Relaxed structures: KLaHf2O6

In KLaHf2O6, every Hf atom was replaced by Ti or Zr. Each began in the structure of KLaHf2O6, and the atoms and the lattice relaxed within its symmetry.

KLaTi2O6 (Amm2), held on the lattice of KLaHf2O6, relaxed in PBE (VASP):
{"group": "Amm2", "cell": {"a": 8.299, "b": 5.811, "c": 5.848}, "sites": [["K", "2a", 0, 0, 0.9866], ["La", "2b", 0.5, 0, 0.9512], ["O", "2a", 0, 0, 0.501], ["O", "2b", 0.5, 0, 0.5453], ["O", "8f", 0.2717, 0.2445, 0.2805], ["Ti", "4c", 0.2417, 0, 0.4758]]}
